Relaxed structures: B3N2P

A uniaxial stress strained B3N2P along [110]. Positive strain is tensile. Indices refer to the conventional cell of the ordered crystal (I-4m2). The atoms and the rest of the lattice relaxed, so that the only stress is the imposed one.

B3N2P (I-4m2), -0.8% uniaxial strain along [110], relaxed in r2SCAN (VASP):
{"group": "F222", "cell": {"a": 3.907, "b": 3.944, "c": 11.883}, "sites": [["B", "4b", 0, 0, 0.5], ["B", "8g", 0, 0, 0.1457], ["N", "8h", 0.25, 0.25, 0.5724], ["P", "4c", 0.25, 0.25, 0.25]]}

B3N2P (I-4m2), -0.8% uniaxial strain along [110], relaxed in PBEsol (Quantum ESPRESSO):
{"group": "F222", "cell": {"a": 3.89, "b": 3.927, "c": 11.88}, "sites": [["B", "4b", 0, 0, 0.5], ["B", "8g", 0, 0, 0.1447], ["N", "8h", 0.25, 0.25, 0.5723], ["P", "4c", 0.25, 0.25, 0.25]]}

B3N2P (I-4m2), -0.8% uniaxial strain along [110], relaxed in GAM (VASP):
{"group": "F222", "cell": {"a": 3.904, "b": 3.939, "c": 11.957}, "sites": [["B", "4b", 0, 0, 0.5], ["B", "8g", 0, 0, 0.146], ["N", "8h", 0.25, 0.25, 0.5729], ["P", "4c", 0.25, 0.25, 0.25]]}

B3N2P (I-4m2), -1.6% uniaxial strain along [110], relaxed in r2SCAN (VASP):
{"group": "F222", "cell": {"a": 3.876, "b": 3.949, "c": 11.904}, "sites": [["B", "4b", 0, 0, 0.5], ["B", "8g", 0, 0, 0.1457], ["N", "8h", 0.25, 0.25, 0.5724], ["P", "4c", 0.25, 0.25, 0.25]]}

B3N2P (I-4m2), -1.6% uniaxial strain along [110], relaxed in PBEsol (Quantum ESPRESSO):
{"group": "F222", "cell": {"a": 3.859, "b": 3.933, "c": 11.901}, "sites": [["B", "4b", 0, 0, 0.5], ["B", "8g", 0, 0, 0.1447], ["N", "8h", 0.25, 0.25, 0.5723], ["P", "4c", 0.25, 0.25, 0.25]]}

B3N2P (I-4m2), -2.4% uniaxial strain along [110], relaxed in r2SCAN (VASP):
{"group": "F222", "cell": {"a": 3.844, "b": 3.954, "c": 11.925}, "sites": [["B", "4b", 0, 0, 0.5], ["B", "8g", 0, 0, 0.1456], ["N", "8h", 0.25, 0.25, 0.5725], ["P", "4c", 0.25, 0.25, 0.25]]}

B3N2P (I-4m2), -2.4% uniaxial strain along [110], relaxed in PBEsol (Quantum ESPRESSO):
{"group": "F222", "cell": {"a": 3.828, "b": 3.94, "c": 11.924}, "sites": [["B", "4b", 0, 0, 0.5], ["B", "8g", 0, 0, 0.1446], ["N", "8h", 0.25, 0.25, 0.5723], ["P", "4c", 0.25, 0.25, 0.25]]}

B3N2P (I-4m2), -2.4% uniaxial strain along [110], relaxed in GAM (VASP):
{"group": "F222", "cell": {"a": 3.841, "b": 3.947, "c": 11.996}, "sites": [["B", "4b", 0, 0, 0.5], ["B", "8g", 0, 0, 0.1458], ["N", "8h", 0.25, 0.25, 0.5729], ["P", "4c", 0.25, 0.25, 0.25]]}

B3N2P (I-4m2), -2.4% uniaxial strain along [110], other dimensions held, relaxed in r2SCAN (VASP):
{"group": "F222", "cell": {"a": 3.844, "b": 3.939, "c": 11.864}, "sites": [["B", "4b", 0, 0, 0.5], ["B", "8g", 0, 0, 0.1455], ["N", "8h", 0.25, 0.25, 0.5724], ["P", "4c", 0.25, 0.25, 0.25]]}

B3N2P (I-4m2), -2.4% uniaxial strain along [110], other dimensions held, relaxed in PBEsol (Quantum ESPRESSO):
{"group": "F222", "cell": {"a": 3.828, "b": 3.922, "c": 11.86}, "sites": [["B", "4b", 0, 0, 0.5], ["B", "8g", 0, 0, 0.1445], ["N", "8h", 0.25, 0.25, 0.5723], ["P", "4c", 0.25, 0.25, 0.25]]}

B3N2P (I-4m2), -2.4% uniaxial strain along [110], other dimensions held, relaxed in GAM (VASP):
{"group": "F222", "cell": {"a": 3.841, "b": 3.935, "c": 11.939}, "sites": [["B", "4b", 0, 0, 0.5], ["B", "8g", 0, 0, 0.1457], ["N", "8h", 0.25, 0.25, 0.5729], ["P", "4c", 0.25, 0.25, 0.25]]}
